Relaxed structures: C2Cl6Zn

In C2Cl6Zn at 2 GPa, every Cl atom was replaced by F or Br. Each began in the structure of C2Cl6Zn, and the atoms and the lattice relaxed at 2 GPa within its symmetry.

C2F6Zn (P21/c), at 2 GPa, relaxed in HSE06+D3 (VASP):
{"group": "P2_1/c", "cell": {"a": 4.32, "b": 8.136, "c": 6.335, "beta": 102.41}, "sites": [["C", "4e", 0.224, 0.1064, 0.7962], ["F", "4e", 0.0555, 0.2348, 0.6859], ["F", "4e", 0.3037, 0.0095, 0.6438], ["F", "4e", 0.4939, 0.6774, 0.6006], ["Zn", "2a", 0, 0, 0]]}

C2F6Zn (P21/c), at 2 GPa, relaxed in rVV10 (our DFT code):
{"group": "P2_1/c", "cell": {"a": 4.282, "b": 8.205, "c": 6.305, "beta": 103.21}, "sites": [["C", "4e", 0.2215, 0.1048, 0.7936], ["F", "4e", 0.0366, 0.2271, 0.6718], ["F", "4e", 0.3154, 0.0053, 0.646], ["F", "4e", 0.4973, 0.685, 0.6001], ["Zn", "2a", 0, 0, 0]]}

C2F6Zn (P21/c), at 2 GPa, relaxed in r2SCAN+D3(BJ) (our DFT code):
{"group": "P2_1/c", "cell": {"a": 4.24, "b": 8.093, "c": 6.265, "beta": 103.4}, "sites": [["C", "4e", 0.2254, 0.1065, 0.7973], ["F", "4e", 0.0491, 0.2332, 0.6803], ["F", "4e", 0.3146, 0.0091, 0.6473], ["F", "4e", 0.4901, 0.6819, 0.5941], ["Zn", "2a", 0, 0, 0]]}
